RuSn8 (P-62m)

RuSn8 was derived from CoSn8 (P-62m) by replacing Co by Ru.

r2SCAN: meta-GGA DFT (our DFT code), gave the structure
HSE06: hybrid DFT (our DFT code), relaxed for itself
PBEsol: plane-wave DFT (our DFT code), relaxed for itself
PET-OMat-S: machine-learned potential, relaxed for itself

Computing times, on virtual CPUs of a shared AMD EPYC server
Method | k-points | One run
r2SCAN (our DFT code) | 5×5×8 | 69 s on 1 CPU
PBEsol (our DFT code) | 5×5×8 | 46 s on 1 CPU
r2SCAN+rVV10 (our DFT code) | 5×5×8 | 51 s on 1 CPU
HSE06 (our DFT code) | 5×5×8 | 96 s on 8 CPUs
PET-OMat-S | n/a | under 1 s on 1 CPU
PBEsol+DMFT (w2dynamics) | 8×6×6 | not given
One run is the wall time to compute the 9-atom cell from scratch, at fixed geometry with those k-points, plus any analysis of its bands, orbitals and charges, which differs between methods. DMFT's k-points and times are for primitive cells, which can have fewer atoms, and one run covers its bands and all the iterations of its loop.

HSE06 tends to make a metal's bands too wide and its moments too large, so a GGA is often nearer to measurement. The density of states is a broadened average over interpolated bands, and can be 20% or more from the value at the Fermi level itself.

The crystal is hexagonal (P-62m). Its primitive cell in fractional coordinates:
a, b, c = 7.945, 7.945, 4.206 Å; α, β, γ = 90°, 90°, 120°
Ru 0 0 0
Sn 0.3333 0.6667 0.5
Sn 0.6667 0.3333 0.5
Sn 0.3516 0 0
Sn 0.6484 0.6484 0
Sn 0 0.3516 0
Sn 0.7649 0 0.5
Sn 0.2351 0.2351 0.5
Sn 0 0.7649 0.5

Formation energy (eV/atom): r2SCAN gives 0.085, HSE06 gives 0.029, PBEsol gives −0.067, PET-OMat-S gives −0.028
Volume per atom (Å³): r2SCAN gives 25.55, HSE06 gives 25.26, PBEsol gives 24.80, PET-OMat-S gives 26.23
Bulk modulus (GPa): PET-OMat-S gives 46
Density of states at E_F (states/eV per atom): r2SCAN gives 0.56, HSE06 gives 0.46, PBEsol gives 0.55
Highest phonon at Γ (cm⁻¹): PBEsol gives 189, PET-OMat-S gives 165

It has no band gap in r2SCAN, and the states at the Fermi level are mainly Sn p. It has none in HSE06 either. Local-orbital vdW-DF2 in the program SIESTA disagrees on the volume per atom, giving 31.26 Å³. The tight-binding model GFN1-xTB has no result, as it relaxes the crystal to another structure. Dynamical mean-field theory (PBEsol+DMFT in w2dynamics; U = 4.7 eV and J = 0.62 eV on Ru d) describes the paramagnet at 600 K. Such results depend on U and J. The paramagnet is a Fermi liquid. It has a mass enhancement of 1.0 and no large unscreened d moment.

At 0 K, PET-OMat-S finds a vibration that is very soft or unstable. In r2SCAN it is unstable against its elements.